Computed properties of Mg2SnSiO6 (Cm)

Mg2SnSiO6 was built from MgSiO3 (C2/m; itself made from Ga2O3 by substitution) by replacing 50% of the Si by Ge in an ordered pattern, then replacing Ge by Sn.

Method
Structure relaxed by PBE in the program VASP. Also run on that structure: the hybrid HSE06@PBE (GPAW). Relaxed separately: the machine-learned potential MACE-MPA-0+D3(BJ).

Computing times, on virtual CPUs of a shared server
Method | k-points | One run
PBE (VASP) | 8×8×4 | not given
mBJ (VASP) | 8×8×4 | not given
HSE06@PBE (GPAW) | 5×5×2 | 5.6 min on 6 CPUs
MACE-MPA-0+D3(BJ) | n/a | under 1 s on 1 CPU
One run is the wall time to compute the 10-atom cell from scratch, at fixed geometry with those k-points, plus any analysis of its bands, orbitals and charges, which differs between methods.

A machine-learned potential finds that this structure, once disturbed, distorts and gains at least 59 meV per atom.

Structure
The crystal is monoclinic (Cm). Its primitive cell in POSCAR format:
Mg2SnSiO6
1.0
0 -3.0571 0
-6.0542 -1.5286 0.2068
1.5834 0 -6.0799
O Mg Sn Si
6 2 1 1
Direct
0.51 0.98 0.2514
0.5103 0.9793 0.7491
0.8138 0.3724 0.5752
0.166 0.6679 0.4683
0.1668 0.6664 0.8533
0.8152 0.3695 0.113
0.9112 0.1777 0.7927
0.11 0.78 0.1879
0.3431 0.3139 0.3185
0.6535 0.6929 0.6907

Stability
At 0 K, MACE-MPA-0+D3(BJ) finds it unstable, with imaginary vibration at the zone centre (down to 45i cm⁻¹).

Properties
Property | Method and value
Band gap (eV) | PBE gives 2.41, HSE06@PBE gives 4.09
Formation energy (eV/atom) | PBE gives −2.240, MACE-MPA-0+D3(BJ) gives −2.486
Volume per atom (Å³) | PBE gives 11.15, MACE-MPA-0+D3(BJ) gives 10.74
Harmonic-mean electron mass (m_e) | PBE gives 0.333

In PBE the gap is direct; the valence edge is mainly O p; the conduction edge is mainly O s and Sn s.